Relaxed structures: P

The crystal structure of P was changed from R-3m to C2/m or Im-3m. The composition was held, and the atoms and the lattice relaxed within each structure's symmetry.

P (R-3m), started as R-3m, relaxed in r2SCAN+D3(BJ) (VASP):
{"group": "R-3m", "cell": {"a": 3.354, "c": 21.972}, "sites": [["P", "6c", 0, 0, 0.0958], ["P", "6c", 0, 0, 0.2899]]}

P (R-3m), started as R-3m, relaxed in vdW-DF3-opt2 (Quantum ESPRESSO):
{"group": "R-3m", "cell": {"a": 3.385, "c": 21.805}, "sites": [["P", "6c", 0, 0, 0.0986], ["P", "6c", 0, 0, 0.2891]]}

P (R-3m), started as R-3m, relaxed in r2SCAN+D4 (VASP):
{"group": "R-3m", "cell": {"a": 3.359, "c": 22.19}, "sites": [["P", "6c", 0, 0, 0.095], ["P", "6c", 0, 0, 0.2902]]}

P (Im-3m), unstable to distortion according to a learned potential, relaxed in r2SCAN+D3(BJ) (VASP):
{"group": "Im-3m", "cell": {"a": 3.031}, "sites": [["P", "2a", 0, 0, 0]]}

P (Im-3m), unstable to distortion according to a learned potential, relaxed in rev-vdW-DF2 (VASP):
{"group": "Im-3m", "cell": {"a": 3.066}, "sites": [["P", "2a", 0, 0, 0]]}

P (Im-3m), unstable to distortion according to a learned potential, relaxed in vdW-DF3-opt2 (Quantum ESPRESSO):
{"group": "Im-3m", "cell": {"a": 3.066}, "sites": [["P", "2a", 0, 0, 0]]}

P (Im-3m), unstable to distortion according to a learned potential, relaxed in r2SCAN+D4 (VASP):
{"group": "Im-3m", "cell": {"a": 3.04}, "sites": [["P", "2a", 0, 0, 0]]}

P (Im-3m), unstable to distortion according to a learned potential, relaxed in vdW-DF2 (SIESTA):
{"group": "Im-3m", "cell": {"a": 3.286}, "sites": [["P", "2a", 0, 0, 0]]}
